Relaxed structures: HfB2

In HfB2, every B atom was replaced by C or P. Each began in the structure of HfB2, and the atoms and the lattice relaxed within its symmetry.

HfC2 (P6/mmm), unstable to distortion according to a learned potential, relaxed in r2SCAN (VASP):
{"group": "P6/mmm", "cell": {"a": 3.228, "c": 3.192}, "sites": [["C", "2d", "1/3", "2/3", 0.5], ["Hf", "1a", 0, 0, 0]]}

HfC2 (P6/mmm), unstable to distortion according to a learned potential, relaxed in PBEsol (VASP):
{"group": "P6/mmm", "cell": {"a": 3.172, "c": 3.198}, "sites": [["C", "2d", "1/3", "2/3", 0.5], ["Hf", "1a", 0, 0, 0]]}

HfC2 (P6/mmm), unstable to distortion according to a learned potential, relaxed in PBE (Quantum ESPRESSO):
{"group": "P6/mmm", "cell": {"a": 3.238, "c": 3.215}, "sites": [["C", "2d", "1/3", "2/3", 0.5], ["Hf", "1a", 0, 0, 0]]}

HfP2 (P6/mmm), unstable to distortion according to a learned potential, relaxed in PBEsol (VASP):
{"group": "P6/mmm", "cell": {"a": 4.079, "c": 3.247}, "sites": [["Hf", "1a", 0, 0, 0], ["P", "2d", "1/3", "2/3", 0.5]]}

HfP2 (P6/mmm), unstable to distortion according to a learned potential, relaxed in PBE (Quantum ESPRESSO):
{"group": "P6/mmm", "cell": {"a": 4.134, "c": 3.292}, "sites": [["Hf", "1a", 0, 0, 0], ["P", "2d", "1/3", "2/3", 0.5]]}

HfC2 (P6/mmm), held on the lattice of HfB2, relaxed in r2SCAN (VASP):
{"group": "P6/mmm", "cell": {"a": 3.133, "c": 3.478}, "sites": [["C", "2d", "1/3", "2/3", 0.5], ["Hf", "1a", 0, 0, 0]]}
